Relaxed structures: CaMg2Au2

In CaMg2Au2, every Au atom was replaced by Ni or Pt. Each began in the structure of CaMg2Au2, and the atoms and the lattice relaxed within its symmetry.

CaMg2Au2 (I4/mmm), relaxed in LDA (VASP):
{"group": "I4/mmm", "cell": {"a": 4.146, "c": 12.27}, "sites": [["Au", "4e", 0, 0, 0.3904], ["Ca", "2a", 0, 0, 0], ["Mg", "4d", 0, 0.5, 0.25]]}

CaMg2Au2 (I4/mmm), relaxed in SCAN (VASP):
{"group": "I4/mmm", "cell": {"a": 4.21, "c": 12.202}, "sites": [["Au", "4e", 0, 0, 0.3891], ["Ca", "2a", 0, 0, 0], ["Mg", "4d", 0, 0.5, 0.25]]}

CaMg2Au2 (I4/mmm), relaxed in rMS-RPBEl (VASP):
{"group": "I4/mmm", "cell": {"a": 4.293, "c": 12.433}, "sites": [["Au", "4e", 0, 0, 0.3901], ["Ca", "2a", 0, 0, 0], ["Mg", "4d", 0, 0.5, 0.25]]}

CaMg2Au2 (I4/mmm), relaxed in vdW-DF2 (SIESTA):
{"group": "I4/mmm", "cell": {"a": 4.341, "c": 12.833}, "sites": [["Au", "4e", 0, 0, 0.3872], ["Ca", "2a", 0, 0, 0], ["Mg", "4d", 0, 0.5, 0.25]]}

CaMg2Ni2 (I4/mmm), relaxed in PBEsol (our DFT code):
{"group": "I4/mmm", "cell": {"a": 4.122, "c": 10.936}, "sites": [["Ca", "2a", 0, 0, 0], ["Mg", "4d", 0, 0.5, 0.25], ["Ni", "4e", 0, 0, 0.3976]]}

CaMg2Ni2 (I4/mmm), relaxed in LDA (VASP):
{"group": "I4/mmm", "cell": {"a": 4.061, "c": 10.793}, "sites": [["Ca", "2a", 0, 0, 0], ["Mg", "4d", 0, 0.5, 0.25], ["Ni", "4e", 0, 0, 0.3975]]}

CaMg2Ni2 (I4/mmm), relaxed in SCAN (VASP):
{"group": "I4/mmm", "cell": {"a": 4.141, "c": 10.841}, "sites": [["Ca", "2a", 0, 0, 0], ["Mg", "4d", 0, 0.5, 0.25], ["Ni", "4e", 0, 0, 0.3973]]}

CaMg2Ni2 (I4/mmm), relaxed in rMS-RPBEl (VASP):
{"group": "I4/mmm", "cell": {"a": 4.215, "c": 11.023}, "sites": [["Ca", "2a", 0, 0, 0], ["Mg", "4d", 0, 0.5, 0.25], ["Ni", "4e", 0, 0, 0.3971]]}

CaMg2Ni2 (I4/mmm), relaxed in HSE06 (our DFT code):
{"group": "I4/mmm", "cell": {"a": 4.145, "c": 11.076}, "sites": [["Ca", "2a", 0, 0, 0], ["Mg", "4d", 0, 0.5, 0.25], ["Ni", "4e", 0, 0, 0.3961]]}

CaMg2Ni2 (I4/mmm), relaxed in vdW-DF2 (SIESTA):
{"group": "I4/mmm", "cell": {"a": 4.214, "c": 11.191}, "sites": [["Ca", "2a", 0, 0, 0], ["Mg", "4d", 0, 0.5, 0.25], ["Ni", "4e", 0, 0, 0.3954]]}

CaMg2Pt2 (I4/mmm), relaxed in PBEsol (our DFT code):
{"group": "I4/mmm", "cell": {"a": 4.127, "c": 11.859}, "sites": [["Ca", "2a", 0, 0, 0], ["Mg", "4d", 0, 0.5, 0.25], ["Pt", "4e", 0, 0, 0.3913]]}

CaMg2Pt2 (I4/mmm), relaxed in LDA (VASP):
{"group": "I4/mmm", "cell": {"a": 4.072, "c": 11.803}, "sites": [["Ca", "2a", 0, 0, 0], ["Mg", "4d", 0, 0.5, 0.25], ["Pt", "4e", 0, 0, 0.3913]]}

CaMg2Pt2 (I4/mmm), relaxed in SCAN (VASP):
{"group": "I4/mmm", "cell": {"a": 4.147, "c": 11.663}, "sites": [["Ca", "2a", 0, 0, 0], ["Mg", "4d", 0, 0.5, 0.25], ["Pt", "4e", 0, 0, 0.391]]}

CaMg2Pt2 (I4/mmm), relaxed in rMS-RPBEl (VASP):
{"group": "I4/mmm", "cell": {"a": 4.218, "c": 11.844}, "sites": [["Ca", "2a", 0, 0, 0], ["Mg", "4d", 0, 0.5, 0.25], ["Pt", "4e", 0, 0, 0.3913]]}

CaMg2Pt2 (I4/mmm), relaxed in HSE06 (our DFT code):
{"group": "I4/mmm", "cell": {"a": 4.172, "c": 11.865}, "sites": [["Ca", "2a", 0, 0, 0], ["Mg", "4d", 0, 0.5, 0.25], ["Pt", "4e", 0, 0, 0.39]]}

CaMg2Pt2 (I4/mmm), relaxed in vdW-DF2 (SIESTA):
{"group": "I4/mmm", "cell": {"a": 4.259, "c": 12.169}, "sites": [["Ca", "2a", 0, 0, 0], ["Mg", "4d", 0, 0.5, 0.25], ["Pt", "4e", 0, 0, 0.3884]]}

CaMg2Pt2 (I4/mmm), held on the lattice of CaMg2Au2, relaxed in r2SCAN (our DFT code):
{"group": "I4/mmm", "cell": {"a": 4.236, "c": 12.386}, "sites": [["Ca", "2a", 0, 0, 0], ["Mg", "4d", 0, 0.5, 0.25], ["Pt", "4e", 0, 0, 0.3917]]}

CaMg2Pt2 (I4/mmm), held on the lattice of CaMg2Au2, relaxed in PBEsol (our DFT code):
{"group": "I4/mmm", "cell": {"a": 4.204, "c": 12.384}, "sites": [["Ca", "2a", 0, 0, 0], ["Mg", "4d", 0, 0.5, 0.25], ["Pt", "4e", 0, 0, 0.3927]]}

CaMg2Pt2 (I4/mmm), held on the lattice of CaMg2Au2, relaxed in LDA (VASP):
{"group": "I4/mmm", "cell": {"a": 4.146, "c": 12.271}, "sites": [["Ca", "2a", 0, 0, 0], ["Mg", "4d", 0, 0.5, 0.25], ["Pt", "4e", 0, 0, 0.3924]]}

CaMg2Pt2 (I4/mmm), held on the lattice of CaMg2Au2, relaxed in SCAN (VASP):
{"group": "I4/mmm", "cell": {"a": 4.21, "c": 12.202}, "sites": [["Ca", "2a", 0, 0, 0], ["Mg", "4d", 0, 0.5, 0.25], ["Pt", "4e", 0, 0, 0.3927]]}

CaMg2Pt2 (I4/mmm), held on the lattice of CaMg2Au2, relaxed in rMS-RPBEl (VASP):
{"group": "I4/mmm", "cell": {"a": 4.292, "c": 12.433}, "sites": [["Ca", "2a", 0, 0, 0], ["Mg", "4d", 0, 0.5, 0.25], ["Pt", "4e", 0, 0, 0.3931]]}

CaMg2Pt2 (I4/mmm), held on the lattice of CaMg2Au2, relaxed in HSE06 (our DFT code):
{"group": "I4/mmm", "cell": {"a": 4.261, "c": 12.486}, "sites": [["Ca", "2a", 0, 0, 0], ["Mg", "4d", 0, 0.5, 0.25], ["Pt", "4e", 0, 0, 0.3911]]}

CaMg2Pt2 (I4/mmm), held on the lattice of CaMg2Au2, relaxed in vdW-DF2 (SIESTA):
{"group": "I4/mmm", "cell": {"a": 4.341, "c": 12.835}, "sites": [["Ca", "2a", 0, 0, 0], ["Mg", "4d", 0, 0.5, 0.25], ["Pt", "4e", 0, 0, 0.3887]]}
